Crystal record: Na2MnGeO4 (Pc)

The starting structure is that of Na2ZnGeO4 (Pc), with Zn replaced by Mn.

Method
VASP relaxed the atoms and the lattice in PBE+U, with PBE PAW potentials (O, Na_pv, Mn_pv, Ge_d), a 520 eV cutoff, Gaussian smearing of 0.05 eV, U = 3.9 eV on Mn d and 5×4×3 k-points along the computed cell's own vectors. r2SCAN was run once at that geometry, with no U, from the same starting spins. The spins are collinear and spin–orbit coupling is left out, so no moment has an orbital part. An atom's moment is the part within a sphere round it, so the atoms' moments needn't add up to the cell's. In a test, such moments on V to Ni lay typically 0.2 to 0.4 μB from measured ordered moments. In a test, a search of spin orders like the one below ended with antiparallel spins for three in four known antiferromagnets, and with parallel ones for seven in eight ferromagnets.

Computing times, on virtual CPUs of a shared server
Method | k-points | Work | Runs | Total CPU time
PBE+U (VASP) | 5×4×3 | 1 cell of 16 atoms, relaxed | 3 | 36 min
r2SCAN (VASP) | 5×4×3 | 1 cell of 16 atoms, fixed geometry | 1 | 32 min
A total includes any relaxation, mostly from another method's geometry, and further runs for band edges, spin states, other properties or references, whose cells and meshes can differ.

The PBE+U formation energy is against the pure elements, each relaxed by the same method but with no U on Mn. It includes the fitted corrections of Wang et al. (2021) that the Materials Project uses: −0.687 eV for each O and −1.668 eV for each Mn. In a test on known compounds, such values lay typically 0.05 eV per atom from measured enthalpies, and over 0.18 in one case of ten. It doesn't show whether the crystal is stable against other compounds.

Results
Property | Method and value
Net spin moment of the 16-atom cell | PBE+U gives 10.00 μB, r2SCAN gives 9.99 μB
Formation energy | PBE+U gives −2.120 eV/atom
Volume | PBE+U gives 14.51 Å³ per atom

In PBE+U the state given has parallel spins, and a gap at the computed k-points. Its spins started with sizes of 5 μB on Mn. The crystal was first relaxed from a start with parallel spins, and one other pattern of signs was then tried at that geometry. The first state is the one given. The other had antiparallel spins that cancel, and lay within 1 meV per atom of Mn of it, above or below. So small a difference leaves the true order open. The relaxation kept the symmetry of the atoms and their starting spins. Any distortions of under 0.02 Å were then averaged out.

Structure
The crystal is monoclinic (Pc). Its 16-atom cell in POSCAR format:
Na2MnGeO4
1.0
5.5118 0 0.002
0 5.8541 0
-5.4933 0 7.1923
O Na Mn Ge
8 4 2 2
Direct
0.5965 0.2992 0.7693
0.5965 0.7008 0.2693
0.3279 0.8006 0.4549
0.3279 0.1994 0.9549
0.9619 0.8375 0.046
0.1478 0.6112 0.7295
0.1478 0.3888 0.2295
0.9619 0.1625 0.546
0.4903 0.8227 0.9962
0.7434 0.3357 0.2514
0.4903 0.1773 0.4962
0.7434 0.6643 0.7514
0.0038 0.1809 0.0034
0.0038 0.8191 0.5034
0.2545 0.6823 0.2494
0.2545 0.3177 0.7494

Spin moments in μB, in the same order of atoms:
PBE+U: 0.03 0.03 0.03 0.03 0.02 0.03 0.03 0.02 0.00 0.00 0.00 0.00 4.58 4.58 0.03 0.03
r2SCAN: 0.05 0.05 0.04 0.04 0.04 0.04 0.04 0.04 0.00 0.00 0.00 0.00 4.47 4.47 0.03 0.03